Magnetic moments of FeNi2O4 (Fd-3m)

The starting structure is Materials Project mp-640147.

VASP relaxed the atoms and the lattice in PBE+U, with PBE PAW potentials (O, Fe_pv, Ni_pv), a 520 eV cutoff, Gaussian smearing of 0.05 eV, U = 5.3 eV on Fe d, U = 6.2 eV on Ni d and 5×5×5 k-points along the computed cell's own vectors. r2SCAN was run once at that geometry, with no U, from the same starting spins. The spins are collinear and spin–orbit coupling is left out, so no moment has an orbital part. An atom's moment is the part within a sphere round it, so the atoms' moments needn't add up to the cell's. In a test, such moments on V to Ni lay typically 0.2 to 0.4 μB from measured ordered moments. In a test, a search of spin orders like the one below ended with antiparallel spins for three in four known antiferromagnets, and with parallel ones for seven in eight ferromagnets.

Computing times, on virtual CPUs of a shared server
Method | k-points | Work | Runs | Total CPU time
PBE+U (VASP) | 5×5×5 | 1 cell of 14 atoms, relaxed | 16 | 2.3 h
r2SCAN (VASP) | 5×5×5 | 1 cell of 14 atoms, fixed geometry | 1 | 12 min
A total includes any relaxation, mostly from another method's geometry, and further runs for band edges, spin states, other properties or references, whose cells and meshes can differ.

In a metal, r2SCAN tends to overstate moments. The PBE+U formation energy is against the pure elements, each relaxed by the same method but with no U on Fe or Ni. It includes the fitted corrections of Wang et al. (2021) that the Materials Project uses: −0.687 eV for each O, −2.256 eV for each Fe and −2.541 eV for each Ni. In a test on known compounds, such values lay typically 0.05 eV per atom from measured enthalpies, and over 0.18 in one case of ten. It doesn't show whether the crystal is stable against other compounds.

Property | Method and value
Net spin moment of the 14-atom cell | PBE+U gives 4.00 μB, r2SCAN gives 4.00 μB
Formation energy | PBE+U gives −1.326 eV/atom
Volume | PBE+U gives 10.44 Å³ per atom

In PBE+U the state given has antiparallel spins that don't cancel, and no gap or one of under 0.1 eV. Its spins started with sizes of 5 μB on Fe and 1 μB on Ni. The crystal was first relaxed from a start with parallel spins, and two other patterns of signs were then tried at that geometry. The lower lay 71 meV per atom of Fe or Ni below the first state, so it was relaxed in its turn and is the one given. The first had parallel spins, with a net moment of 16.00 μB for this cell. An order that wasn't tried may lie lower. The relaxation kept the symmetry of the atoms and their starting spins. Any distortions of under 0.02 Å were then averaged out.

The crystal is cubic, Fd-3m (No. 227, origin choice 1), with a = 8.361 Å. These and the sites are of the conventional cell, and the computed one has 14 atoms.

Element | Site | Position | Spin moment in PBE+U (μB) | Spin moment in r2SCAN (μB)
O | 32e | 0.1326, 0.1326, 0.3674 | 0.19 | 0.11
Fe | 8b | 0, 0, 1/2 | 4.18 | 3.89
Ni | 16c | 0.1250, 0.1250, 0.1250 | −1.57 | −1.24